Relaxed structures: Au2ZnSiTe4

In Au2ZnSiTe4, a fraction x of the Au atoms was replaced by Ag. Every composition used one cell of 8 atoms with 2 of these sites, and the atoms and the lattice relaxed.

Au2ZnSiTe4 (I-42m), relaxed in OFR2 (VASP):
{"group": "I-42m", "cell": {"a": 6.093, "c": 12.41}, "sites": [["Au", "4d", 0, 0.5, 0.25], ["Si", "2b", 0, 0, 0.5], ["Te", "8i", 0.2422, 0.2422, 0.6201], ["Zn", "2a", 0, 0, 0]]}

Au2ZnSiTe4 (I-42m), relaxed in rev-vdW-DF2 (CP2K):
{"group": "I-42m", "cell": {"a": 6.209, "c": 12.647}, "sites": [["Au", "4d", 0, 0.5, 0.25], ["Si", "2b", 0, 0, 0.5], ["Te", "8i", 0.2417, 0.2417, 0.6204], ["Zn", "2a", 0, 0, 0]]}

AgAuZnSiTe4 (I-4), relaxed in OFR2 (VASP):
{"group": "I-4", "cell": {"a": 6.065, "c": 12.594}, "sites": [["Ag", "2d", 0, 0.5, 0.75], ["Au", "2c", 0, 0.5, 0.25], ["Si", "2b", 0, 0, 0.5], ["Te", "8g", 0.2399, 0.7567, 0.3814], ["Zn", "2a", 0, 0, 0]]}

AgAuZnSiTe4 (I-4), relaxed in rev-vdW-DF2 (CP2K):
{"group": "I-4", "cell": {"a": 6.175, "c": 12.873}, "sites": [["Ag", "2d", 0, 0.5, 0.75], ["Au", "2c", 0, 0.5, 0.25], ["Si", "2b", 0, 0, 0.5], ["Te", "8g", 0.2387, 0.757, 0.3814], ["Zn", "2a", 0, 0, 0]]}
